Crystal record: MgCd3SSe3 (Cm)

The starting structure is that of CdSe (P6_3mc), with 1/4 of the Se replaced by S and 1/4 of the Cd replaced by Mg in one ordered arrangement.

Method
The geometry is from HSE06 (our DFT code, 420 eV cutoff) under symmetry constraints. Values from r2SCAN (our DFT code) and the machine-learned potential PET-MAD-S 1.6 follow a separate relaxation.

Computing times, on virtual CPUs of a shared AMD EPYC server
Method | k-points | One run
HSE06 (our DFT code) | 6×4×6 | 1.7 min on 6 CPUs
HSE06 (VASP) | 4×2×4 | not given
r2SCAN (our DFT code) | 6×4×6 | 1.8 min on 1 CPU
r2SCAN+D3(BJ) (VASP) | 6×4×6 | not given
TASK (VASP) | 6×4×6 | not given
HSEsol (our DFT code) | 4×2×4 | 78 s on 2 CPUs
PET-MAD-S 1.6 | n/a | under 1 s on 1 CPU
One run is the wall time to compute the 8-atom cell from scratch, at fixed geometry with those k-points, plus any analysis of its bands, orbitals and charges, which differs between methods. Semilocal runs correct the energies, forces and stresses of HSE06 (VASP) and HSEsol (our DFT code) for a coarse k-mesh, and a single run's time leaves them out.

The formation energy's elemental references include the S8 molecule.

Properties
Property | HSE06 | r2SCAN | PET-MAD-S 1.6
Band gap (eV) | 2.01 | 1.58 | n/a
Formation energy (eV/atom) | −0.936 | −0.957 | −0.961
Volume per atom (Å³) | 27.41 | 27.30 | 27.24
Bulk modulus (GPa) | n/a | n/a | 51
Harmonic-mean electron mass (m_e) | n/a | 0.148 | n/a

In HSE06 the gap is direct; the valence edge is mainly Se p; the conduction edge is mainly Cd s and Se s. LDA in the program VASP disagrees on the band gap, giving 0.83 eV. Local-orbital PBEsol+D3(BJ) in the program GPAW disagrees on the band gap, giving 0.93 eV.

Stability
At 0 K, PBEsol in our DFT code finds no imaginary vibration at the zone centre.

Structure
{"space_group": "Cm (No. 8)", "abc_angstrom": [15.727, 4.276, 7.382], "angles": [90, 117.92, 90], "sites": [["Mg", "2a", 0.5021, 0, 0.1587], ["S", "2a", 0.5613, 0, 0.9015], ["Se", "2a", 0.0571, 0, 0.383], ["Se", "2a", 0.8141, 0, 0.4818], ["Se", "2a", 0.315, 0, 0.9823], ["Cd", "2a", 0.2473, 0, 0.5813], ["Cd", "2a", 0.7461, 0, 0.0798], ["Cd", "2a", 0.0053, 0, 0.6799]]}